Relaxed structures: Mg3Cd4HgSe8

Biaxial strain was applied to Mg3Cd4HgSe8 in the (010) plane. Positive strain is tensile. Indices refer to the conventional cell of the ordered crystal (Pm). The atoms and the rest of the lattice relaxed, so that the only stress is the imposed one.

Mg3Cd4HgSe8 (Pm), -2% biaxial strain in the (010) plane, relaxed in LDA (GPAW):
{"group": "Pm", "cell": {"a": 7.139, "b": 4.33, "c": 13.467, "beta": 90.02}, "sites": [["Cd", "1a", 0.3354, 0, 0.7447], ["Cd", "1a", 0.3376, 0, 0.2518], ["Cd", "1a", 0.6626, 0, 0.0013], ["Cd", "1a", 0.6702, 0, 0.4993], ["Hg", "1b", 0.1577, 0.5, 0.9992], ["Mg", "1b", 0.1673, 0.5, 0.4974], ["Mg", "1b", 0.8339, 0.5, 0.2491], ["Mg", "1b", 0.8359, 0.5, 0.7465], ["Se", "1a", 0.3231, 0, 0.4441], ["Se", "1a", 0.3233, 0, 0.9369], ["Se", "1a", 0.6821, 0, 0.1928], ["Se", "1a", 0.6831, 0, 0.6912], ["Se", "1b", 0.17, 0.5, 0.6852], ["Se", "1b", 0.1715, 0.5, 0.1934], ["Se", "1b", 0.8143, 0.5, 0.9341], ["Se", "1b", 0.832, 0.5, 0.4366]]}

Mg3Cd4HgSe8 (Pm), -1% biaxial strain in the (010) plane, relaxed in LDA (GPAW):
{"group": "Pm", "cell": {"a": 7.212, "b": 4.279, "c": 13.604, "beta": 90.02}, "sites": [["Cd", "1a", 0.3339, 0, 0.7453], ["Cd", "1a", 0.3354, 0, 0.2523], ["Cd", "1a", 0.6652, 0, 0.0016], ["Cd", "1a", 0.6708, 0, 0.4997], ["Hg", "1b", 0.1613, 0.5, 0.0002], ["Mg", "1b", 0.168, 0.5, 0.4983], ["Mg", "1b", 0.8316, 0.5, 0.2498], ["Mg", "1b", 0.8343, 0.5, 0.7474], ["Se", "1a", 0.3274, 0, 0.4432], ["Se", "1a", 0.3295, 0, 0.9361], ["Se", "1a", 0.676, 0, 0.1919], ["Se", "1a", 0.6779, 0, 0.6903], ["Se", "1b", 0.1651, 0.5, 0.6847], ["Se", "1b", 0.166, 0.5, 0.1927], ["Se", "1b", 0.8214, 0.5, 0.9339], ["Se", "1b", 0.8362, 0.5, 0.4361]]}

Mg3Cd4HgSe8 (Pm), +1% biaxial strain in the (010) plane, relaxed in LDA (GPAW):
{"group": "Pm", "cell": {"a": 7.358, "b": 4.183, "c": 13.879, "beta": 90.02}, "sites": [["Cd", "1a", 0.3329, 0, 0.7468], ["Cd", "1a", 0.3339, 0, 0.2531], ["Cd", "1a", 0.667, 0, 0.0023], ["Cd", "1a", 0.6707, 0, 0.5007], ["Hg", "1b", 0.164, 0.5, 0.0019], ["Mg", "1b", 0.1685, 0.5, 0.4996], ["Mg", "1b", 0.8298, 0.5, 0.2509], ["Mg", "1b", 0.8331, 0.5, 0.7488], ["Se", "1a", 0.3342, 0, 0.4414], ["Se", "1a", 0.3378, 0, 0.935], ["Se", "1a", 0.6677, 0, 0.1902], ["Se", "1a", 0.67, 0, 0.6887], ["Se", "1b", 0.1583, 0.5, 0.6839], ["Se", "1b", 0.1586, 0.5, 0.1914], ["Se", "1b", 0.8309, 0.5, 0.9335], ["Se", "1b", 0.8425, 0.5, 0.4351]]}

Mg3Cd4HgSe8 (Pm), +2% biaxial strain in the (010) plane, relaxed in LDA (GPAW):
{"group": "Pm", "cell": {"a": 7.431, "b": 4.139, "c": 14.016, "beta": 90.02}, "sites": [["Cd", "1a", 0.3331, 0, 0.7476], ["Cd", "1a", 0.334, 0, 0.2534], ["Cd", "1a", 0.6671, 0, 0.0027], ["Cd", "1a", 0.6703, 0, 0.5011], ["Hg", "1b", 0.164, 0.5, 0.0025], ["Mg", "1b", 0.1685, 0.5, 0.5002], ["Mg", "1b", 0.8298, 0.5, 0.2514], ["Mg", "1b", 0.833, 0.5, 0.7492], ["Se", "1a", 0.3368, 0, 0.4406], ["Se", "1a", 0.3408, 0, 0.9346], ["Se", "1a", 0.6648, 0, 0.1896], ["Se", "1a", 0.667, 0, 0.688], ["Se", "1b", 0.156, 0.5, 0.6836], ["Se", "1b", 0.156, 0.5, 0.1907], ["Se", "1b", 0.8341, 0.5, 0.9332], ["Se", "1b", 0.8448, 0.5, 0.4348]]}

Mg3Cd4HgSe8 (Pm), +2% biaxial strain in the (010) plane, other dimensions held, relaxed in LDA (GPAW):
{"group": "Pm", "cell": {"a": 7.431, "b": 4.229, "c": 14.016, "beta": 90.02}, "sites": [["Cd", "1a", 0.3332, 0, 0.7471], ["Cd", "1a", 0.3341, 0, 0.2526], ["Cd", "1a", 0.6671, 0, 0.0022], ["Cd", "1a", 0.6697, 0, 0.5005], ["Hg", "1b", 0.1642, 0.5, 0.0015], ["Mg", "1b", 0.1682, 0.5, 0.4997], ["Mg", "1b", 0.8304, 0.5, 0.2509], ["Mg", "1b", 0.8331, 0.5, 0.7488], ["Se", "1a", 0.3335, 0, 0.441], ["Se", "1a", 0.3376, 0, 0.9353], ["Se", "1a", 0.6679, 0, 0.1901], ["Se", "1a", 0.6699, 0, 0.6885], ["Se", "1b", 0.1594, 0.5, 0.6844], ["Se", "1b", 0.1597, 0.5, 0.1911], ["Se", "1b", 0.8308, 0.5, 0.934], ["Se", "1b", 0.8412, 0.5, 0.4356]]}
